Crystal record: AlPOTeSe2 (P1)

This crystal was built from AlPSSe3 (P1) by replacing S by O, then replacing 33.3% of the Se by Te in an ordered pattern.

Method
Our DFT code relaxed the cell in r2SCAN, with our DFT code's soft PAW datasets, plane waves to 500 eV, Gaussian smearing of 0.02 eV. That geometry also served for the hybrid HSE06 (VASP). A copy was also relaxed with PBEsol (our DFT code).

Computing times, on virtual CPUs of a shared AMD EPYC server
Method | k-points | One run
r2SCAN (our DFT code) | 5×5×5 | 84 s on 1 CPU
PBEsol (our DFT code) | 5×5×5 | 46 s on 1 CPU
r2SCAN+D3(BJ) (our DFT code) | 5×5×5 | 3 min on 1 CPU
mBEEF (VASP) | 5×5×5 | not given
HSE06 (VASP) | 3×3×3 | not given
DD-r2SCANH (VASP) | 3×3×3 | not given
One run is the wall time to compute the 6-atom cell from scratch, at fixed geometry with those k-points, plus any analysis of its bands, orbitals and charges, which differs between methods. One run of DD-r2SCANH (VASP) leaves out the run for its permittivity.

Spin-orbit coupling is left out of the properties listed below, though the crystal holds Te. The formation energy's elemental references include orthorhombic P.

Properties
Band gap (eV): r2SCAN gives 1.66, HSE06 gives 2.22, PBEsol gives 1.16
Formation energy (eV/atom): r2SCAN gives −0.857, PBEsol gives −0.736
Volume per atom (Å³): r2SCAN gives 26.12, PBEsol gives 24.76
Mean static permittivity: r2SCAN gives 7.8, PBEsol gives 9.9
Bulk modulus (GPa): PBEsol gives 22
Harmonic-mean electron mass (m_e): PBEsol gives 0.873

In r2SCAN the gap is indirect; the valence edge is mainly Se p and Te p; the conduction edge is mainly Se p, Te p and P s.

Stability
At 0 K, r2SCAN finds no imaginary vibration at the zone centre. Its r2SCAN energy of mixing from AlPOSe3 and AlPOTe3 in the P1 structure is +6 meV/atom.

Structure
The crystal is triclinic (P1). Its primitive cell in extended XYZ format, in Å:
6
Lattice="5.4759 0.1781 -0.0584 0.1953 6.2144 0.2119 2.6844 3.3363 4.6932" pbc="T T T"
Al 8.023 3.562 4.544
P 5.633 3.459 2.485
O 6.722 4.052 3.433
Te 1.397 1.881 0.944
Se 4.466 8.277 3.75
Se 4.331 5.008 1.608

Al has 1 O at 1.78, 2 Se at 2.42 and 1 Te at 2.60 Å.